Relaxed structures: In6WO12

A uniaxial stress strained In6WO12 along [1-100]. Positive strain is tensile. The atoms and the rest of the lattice relaxed, so that the only stress is the imposed one.

In6WO12 (R-3), -1% uniaxial strain along [1-100], relaxed in r2SCAN (VASP):
{"group": "P-1", "cell": {"a": 6.213, "b": 6.274, "c": 6.279, "alpha": 99.44, "beta": 98.64, "gamma": 98.72}, "sites": [["In", "2i", 0.1401, 0.605, 0.3237], ["In", "2i", 0.3204, 0.1381, 0.6055], ["In", "2i", 0.3956, 0.6775, 0.8596], ["O", "2i", 0.0413, 0.7043, 0.8967], ["O", "2i", 0.0983, 0.9571, 0.2954], ["O", "2i", 0.1772, 0.414, 0.5923], ["O", "2i", 0.2977, 0.1005, 0.9607], ["O", "2i", 0.4061, 0.8239, 0.5861], ["O", "2i", 0.4147, 0.5954, 0.175], ["W", "1a", 0, 0, 0]]}

In6WO12 (R-3), -1% uniaxial strain along [1-100], relaxed in PBEsol (GPAW):
{"group": "P-1", "cell": {"a": 6.196, "b": 6.257, "c": 6.261, "alpha": 99.47, "beta": 98.67, "gamma": 98.76}, "sites": [["In", "2i", 0.1401, 0.6057, 0.3238], ["In", "2i", 0.3205, 0.138, 0.6061], ["In", "2i", 0.3949, 0.6773, 0.8596], ["O", "2i", 0.0413, 0.7042, 0.8957], ["O", "2i", 0.0993, 0.957, 0.2955], ["O", "2i", 0.1774, 0.4145, 0.5923], ["O", "2i", 0.2978, 0.1015, 0.9607], ["O", "2i", 0.4061, 0.8237, 0.5856], ["O", "2i", 0.4152, 0.5955, 0.1751], ["W", "1a", 0, 0, 0]]}

In6WO12 (R-3), -0.5% uniaxial strain along [1-100], relaxed in r2SCAN (VASP):
{"group": "P-1", "cell": {"a": 6.24, "b": 6.27, "c": 6.272, "alpha": 99.27, "beta": 98.88, "gamma": 98.91}, "sites": [["In", "2i", 0.1399, 0.6049, 0.3231], ["In", "2i", 0.3216, 0.1389, 0.6052], ["In", "2i", 0.3953, 0.6775, 0.86], ["O", "2i", 0.0413, 0.7043, 0.8974], ["O", "2i", 0.1002, 0.9579, 0.2955], ["O", "2i", 0.1765, 0.4139, 0.5931], ["O", "2i", 0.2967, 0.1012, 0.9596], ["O", "2i", 0.4061, 0.824, 0.5862], ["O", "2i", 0.4142, 0.5946, 0.1754], ["W", "1a", 0, 0, 0]]}

In6WO12 (R-3), -0.5% uniaxial strain along [1-100], relaxed in PBEsol (GPAW):
{"group": "P-1", "cell": {"a": 6.222, "b": 6.252, "c": 6.254, "alpha": 99.3, "beta": 98.91, "gamma": 98.94}, "sites": [["In", "2i", 0.1399, 0.6056, 0.3233], ["In", "2i", 0.3217, 0.1389, 0.6059], ["In", "2i", 0.3946, 0.6773, 0.86], ["O", "2i", 0.0413, 0.7042, 0.8964], ["O", "2i", 0.1013, 0.9579, 0.2956], ["O", "2i", 0.1767, 0.4143, 0.5931], ["O", "2i", 0.2967, 0.1022, 0.9596], ["O", "2i", 0.4061, 0.8238, 0.5858], ["O", "2i", 0.4146, 0.5946, 0.1756], ["W", "1a", 0, 0, 0]]}

In6WO12 (R-3), +0.5% uniaxial strain along [1-100], relaxed in r2SCAN (VASP):
{"group": "P-1", "cell": {"a": 6.259, "b": 6.262, "c": 6.292, "alpha": 99.3, "beta": 99.32, "gamma": 98.93}, "sites": [["In", "2i", 0.1393, 0.3227, 0.6051], ["In", "2i", 0.3221, 0.6049, 0.1394], ["In", "2i", 0.3954, 0.8596, 0.6764], ["O", "2i", 0.0422, 0.8975, 0.7052], ["O", "2i", 0.1011, 0.2957, 0.9587], ["O", "2i", 0.1763, 0.5933, 0.4132], ["O", "2i", 0.2959, 0.9595, 0.1034], ["O", "2i", 0.4053, 0.5865, 0.8248], ["O", "2i", 0.4136, 0.1757, 0.594], ["W", "1a", 0, 0, 0]]}

In6WO12 (R-3), +0.5% uniaxial strain along [1-100], relaxed in PBEsol (GPAW):
{"group": "P-1", "cell": {"a": 6.242, "b": 6.244, "c": 6.274, "alpha": 99.34, "beta": 99.36, "gamma": 98.97}, "sites": [["In", "2i", 0.1393, 0.3229, 0.6058], ["In", "2i", 0.3223, 0.6055, 0.1394], ["In", "2i", 0.3947, 0.8596, 0.6763], ["O", "2i", 0.0422, 0.8964, 0.7052], ["O", "2i", 0.1022, 0.2957, 0.9586], ["O", "2i", 0.1765, 0.5933, 0.4136], ["O", "2i", 0.2959, 0.9594, 0.1044], ["O", "2i", 0.4053, 0.5861, 0.8246], ["O", "2i", 0.414, 0.1758, 0.5939], ["W", "1a", 0, 0, 0]]}

In6WO12 (R-3), +1% uniaxial strain along [1-100], relaxed in r2SCAN (VASP):
{"group": "P-1", "cell": {"a": 6.253, "b": 6.259, "c": 6.317, "alpha": 99.51, "beta": 99.54, "gamma": 98.76}, "sites": [["In", "2i", 0.1391, 0.3229, 0.6052], ["In", "2i", 0.3215, 0.6048, 0.1392], ["In", "2i", 0.3956, 0.8589, 0.6755], ["O", "2i", 0.043, 0.8968, 0.7061], ["O", "2i", 0.1003, 0.2956, 0.9588], ["O", "2i", 0.1767, 0.5927, 0.4128], ["O", "2i", 0.2961, 0.9602, 0.1048], ["O", "2i", 0.4046, 0.5866, 0.8254], ["O", "2i", 0.4135, 0.1755, 0.594], ["W", "1a", 0, 0, 0]]}

In6WO12 (R-3), +1% uniaxial strain along [1-100], relaxed in PBEsol (GPAW):
{"group": "P-1", "cell": {"a": 6.237, "b": 6.241, "c": 6.299, "alpha": 99.55, "beta": 99.57, "gamma": 98.8}, "sites": [["In", "2i", 0.1391, 0.3231, 0.6059], ["In", "2i", 0.3218, 0.6055, 0.1392], ["In", "2i", 0.3948, 0.859, 0.6755], ["O", "2i", 0.0428, 0.8956, 0.7061], ["O", "2i", 0.1016, 0.2956, 0.9586], ["O", "2i", 0.1769, 0.5927, 0.4132], ["O", "2i", 0.2961, 0.96, 0.1056], ["O", "2i", 0.4047, 0.5863, 0.8252], ["O", "2i", 0.4139, 0.1756, 0.594], ["W", "1a", 0, 0, 0]]}

In6WO12 (R-3), +1% uniaxial strain along [1-100], other dimensions held, relaxed in r2SCAN (VASP):
{"group": "P-1", "cell": {"a": 6.278, "b": 6.278, "c": 6.314, "alpha": 99.46, "beta": 99.46, "gamma": 98.84}, "sites": [["In", "2i", 0.1405, 0.6043, 0.324], ["In", "2i", 0.3232, 0.1393, 0.6049], ["In", "2i", 0.3955, 0.6779, 0.8606], ["O", "2i", 0.0406, 0.7049, 0.8951], ["O", "2i", 0.1038, 0.9572, 0.2938], ["O", "2i", 0.1756, 0.4133, 0.5944], ["O", "2i", 0.2948, 0.1017, 0.9585], ["O", "2i", 0.4065, 0.8236, 0.5871], ["O", "2i", 0.4131, 0.5953, 0.1749], ["W", "1a", 0, 0, 0]]}

In6WO12 (R-3), +1% uniaxial strain along [1-100], other dimensions held, relaxed in PBEsol (GPAW):
{"group": "P-1", "cell": {"a": 6.26, "b": 6.26, "c": 6.296, "alpha": 99.49, "beta": 99.49, "gamma": 98.88}, "sites": [["In", "2i", 0.1405, 0.605, 0.3242], ["In", "2i", 0.3234, 0.1393, 0.6056], ["In", "2i", 0.3949, 0.6776, 0.8606], ["O", "2i", 0.0407, 0.705, 0.8939], ["O", "2i", 0.1051, 0.9571, 0.2937], ["O", "2i", 0.1758, 0.4137, 0.5944], ["O", "2i", 0.2947, 0.103, 0.9583], ["O", "2i", 0.4066, 0.8234, 0.5867], ["O", "2i", 0.4135, 0.5953, 0.1751], ["W", "1a", 0, 0, 0]]}
